Relaxed structures: SiSn

In SiSn, every Sn atom was replaced by C or Ge. Each began in the structure of SiSn, and the atoms and the lattice relaxed within its symmetry.

SiGe (R-3m), held on the lattice of SiSn, relaxed in PBE (GPAW):
{"group": "R-3m", "cell": {"a": 4.236, "c": 21.42}, "sites": [["Ge", "6c", 0, 0, 0.1891], ["Si", "6c", 0, 0, 0.3138]]}
